Relaxed structures: Ba2Zr2Se3Te3

In Ba2Zr2Se3Te3, every Zr atom was replaced by Ti, Sn or Hf. Each began in the structure of Ba2Zr2Se3Te3, and the atoms and the lattice relaxed within its symmetry.

Ba2Ti2Se3Te3 (P-6m2), held on the lattice of Ba2Zr2Se3Te3, relaxed in PBE (GPAW):
{"group": "P-6m2", "cell": {"a": 7.541, "c": 6.553}, "sites": [["Ba", "1d", "1/3", "2/3", 0.5], ["Ba", "1e", "2/3", "1/3", 0], ["Se", "3k", 0.3206, 0.1603, 0.5], ["Te", "3j", 0.1705, 0.341, 0], ["Ti", "2g", 0, 0, 0.2701]]}
